Relaxed structures: In5GaAs6

In In5GaAs6, a fraction x of the As atoms was replaced by N. Every composition used one cell of 12 atoms with 6 of these sites, and the atoms and the lattice relaxed.

In5GaAs6 (Cm), relaxed in LDA (SIESTA):
{"group": "Cm", "cell": {"a": 7.323, "b": 12.688, "c": 7.323, "beta": 109.45}, "sites": [["As", "2a", 0.287, 0.5, 0.3563], ["As", "2a", 0.3085, 0, 0.8811], ["As", "4b", 0.2863, 0.3418, 0.8795], ["As", "4b", 0.2908, 0.1679, 0.3769], ["Ga", "2a", 0.1669, 0.5, 0.999], ["In", "2a", 0.1661, 0, 0.5009], ["In", "4b", 0.1667, 0.3366, 0.5004], ["In", "4b", 0.1669, 0.1673, 0.9996]]}

In5GaAs4N2 (P1), relaxed in LDA (SIESTA):
12
Lattice="-1.0899 -5.9258 -3.2164 -2.2227 0.04 -6.4912 6.8056 -0.0246 -0.0451" pbc="T T T"
In 1.248 -5.898 -6.765
Ga -2.031 -3.558 -6.378
In 4.387 -0.245 -6.377
In 0.987 -1.773 -6.323
As -1.106 -5.726 -5.673
As 2.453 -3.844 -5.724
N -1.153 -1.938 -5.71
N 2.287 -0.123 -5.709
In -1.062 -1.957 -3.508
In 2.447 -4.304 -3.184
As 3.41 -2.029 -2.429
As 0.028 -4.028 -2.302

In5GaAs2N4 (Cm), relaxed in LDA (SIESTA):
{"group": "Cm", "cell": {"a": 6.458, "b": 11.005, "c": 6.458, "beta": 109.76}, "sites": [["As", "2a", 0.2854, 0.5, 0.3545], ["As", "2a", 0.3085, 0, 0.884], ["Ga", "2a", 0.2018, 0.5, 0.9636], ["In", "2a", 0.2003, 0, 0.4672], ["In", "4b", 0.1472, 0.1904, 0.017], ["In", "4b", 0.1513, 0.3151, 0.5183], ["N", "4b", 0.2852, 0.3397, 0.8794], ["N", "4b", 0.2932, 0.1747, 0.3756]]}

In5GaAsN5 (Cm), relaxed in LDA (SIESTA):
{"group": "Cm", "cell": {"a": 6.185, "b": 10.704, "c": 6.261, "beta": 109.04}, "sites": [["As", "2a", 0.2861, 0.5, 0.3528], ["Ga", "2a", 0.1557, 0.5, 0.9548], ["In", "2a", 0.2111, 0, 0.5177], ["In", "4b", 0.1519, 0.3132, 0.5144], ["In", "4b", 0.1661, 0.1653, 0.0053], ["N", "2a", 0.3173, 0, 0.883], ["N", "4b", 0.2813, 0.3386, 0.8791], ["N", "4b", 0.2906, 0.1659, 0.372]]}

In5GaN6 (Cm), relaxed in PBE (VASP):
{"group": "Cm", "cell": {"a": 6.08, "b": 10.545, "c": 6.078, "beta": 109.39}, "sites": [["Ga", "2a", 0.1672, 0.5, 0.9994], ["In", "2a", 0.1658, 0, 0.5004], ["In", "4b", 0.1665, 0.3373, 0.4999], ["In", "4b", 0.1672, 0.1675, 0], ["N", "2a", 0.2847, 0.5, 0.3479], ["N", "2a", 0.3164, 0, 0.8838], ["N", "4b", 0.2838, 0.3457, 0.8819], ["N", "4b", 0.2905, 0.1682, 0.3775]]}

In5GaN6 (Cm), relaxed in LDA (SIESTA):
{"group": "Cm", "cell": {"a": 5.987, "b": 10.387, "c": 5.986, "beta": 109.37}, "sites": [["Ga", "2a", 0.1672, 0.5, 0.9994], ["In", "2a", 0.1654, 0, 0.5007], ["In", "4b", 0.1666, 0.3377, 0.5001], ["In", "4b", 0.1672, 0.1676, 0.9997], ["N", "2a", 0.2845, 0.5, 0.3469], ["N", "2a", 0.3171, 0, 0.8841], ["N", "4b", 0.2838, 0.346, 0.882], ["N", "4b", 0.2903, 0.1684, 0.3776]]}
